Magnetic moments of Zr2NiSi4 (Cmcm)

The starting structure is that of Zr2CuSi4 (Cmcm), with Cu replaced by Ni.

VASP relaxed the atoms and the lattice in PBE, with PBE PAW potentials (Si, Ni_pv, Zr_sv), a 520 eV cutoff, Gaussian smearing of 0.1 eV and 7×7×7 k-points along the computed cell's own vectors. The spins are collinear and spin–orbit coupling is left out, so no moment has an orbital part. An atom's moment is the part within a sphere round it, so the atoms' moments needn't add up to the cell's.

Computing times, on virtual CPUs of a shared Intel Xeon server
Method | k-points | Work | Runs | Total CPU time
PBE (VASP) | 7×7×7 | 1 cell of 14 atoms, relaxed | 6 | 5.7 h
A total includes any relaxation, mostly from another method's geometry, and further runs for band edges, spin states, other properties or references, whose cells and meshes can differ.

The PBE formation energy is against the pure elements, each relaxed by the same method, and has no fitted corrections. In a test on known compounds, such values lay typically 0.05 eV per atom from measured enthalpies, and over 0.18 in one case of ten. It doesn't show whether the crystal is stable against other compounds.

The crystal is orthorhombic, Cmcm (No. 63), with a = 3.698 Å, b = 32.709 Å, c = 3.685 Å. These and the sites are of the conventional cell, and the computed one has 14 atoms.

Element | Site | Position | Spin moment in PBE (μB)
Si | 4c | 0, 0.5242, 1/4 | 0.00
Si | 4c | 0, 0.3870, 1/4 | 0.00
Si | 4c | 0, 0.1133, 1/4 | 0.00
Si | 4c | 0, 0.2077, 3/4 | 0.00
Ni | 4c | 0, 1/4, 1/4 | 0.00
Zr | 4c | 0, 0.6778, 1/4 | 0.00
Zr | 4c | 0, 0.0470, 3/4 | 0.00

Net spin moment of the 14-atom cell: PBE gives 0.00 μB
Formation energy: PBE gives −0.678 eV/atom
Volume: PBE gives 15.92 Å³ per atom

In PBE the state given has no atom with a moment of 0.1 μB or more, and no gap or one of under 0.1 eV. Its spins started with sizes of 1.5 μB on Ni. The crystal was first relaxed from a start with parallel spins, and two other patterns of signs were then tried at that geometry. Both ended with much the same moments as the first. An order that wasn't tried may lie lower. The relaxation kept the symmetry of the atoms and their starting spins. Any distortions of under 0.02 Å were then averaged out.